Computed properties of Hf6PbAs2 (P3)

This crystal was built from Hf6GeAs2 (P-62m) by rearranging the Ge and As atoms into a pattern of space group P3, then replacing Ge by Pb.

Structure relaxed by r2SCAN in the program VASP. Also run on that structure: revTPSS (VASP). Relaxed separately: PBEsol (VASP) and the machine-learned potential MACE-MPA-0.

Computing times, on virtual CPUs of a shared Intel Xeon server
Method | k-points | One run
r2SCAN (VASP) | 5×5×4 | not given
r2SCAN (GPAW) | 5×5×4 | 27 min on 8 CPUs
PBEsol (VASP) | 5×5×4 | not given
revTPSS (VASP) | 5×5×4 | not given
HSE06 (VASP) | 3×3×3 | not given
MACE-MPA-0 | n/a | under 1 s on 1 CPU
One run is the wall time to compute the 18-atom cell from scratch, at fixed geometry with those k-points, plus any analysis of its bands, orbitals and charges, which differs between methods.

The density of states is a broadened average over interpolated bands, and can be 20% or more from the value at the Fermi level itself.

{"space_group": "P3 (No. 143)", "abc_angstrom": [7.386, 7.386, 7.729], "angles": [90, 90, 120], "sites": [["Pb", "1a", 0, 0, 0.9972], ["As", "1a", 0, 0, 0.5071], ["Pb", "1b", 0.3333, 0.6667, 0.2445], ["As", "1b", 0.3333, 0.6667, 0.7563], ["As", "1c", 0.6667, 0.3333, 0.245], ["As", "1c", 0.6667, 0.3333, 0.7517], ["Hf", "3d", 0.4222, 0.0154, 0.9909], ["Hf", "3d", 0.4106, 0.0108, 0.5052], ["Hf", "3d", 0.2606, 0.2498, 0.2667], ["Hf", "3d", 0.2632, 0.2652, 0.7366]]}

Method | Formation energy (eV/atom) | Volume per atom (Å³) | Bulk modulus (GPa) | Density of states within 0.4 eV of E_F (states/eV per atom)
r2SCAN | −0.552 | 20.29 | n/a | 0.47
PBEsol | −0.527 | 19.89 | n/a | 0.53
MACE-MPA-0 | −0.467 | 20.29 | 137 | n/a
revTPSS | n/a | n/a | n/a | 0.52

It has no band gap in r2SCAN, and the states at the Fermi level are mainly Hf d.

At 0 K, MACE-MPA-0 finds no imaginary vibration at the zone centre.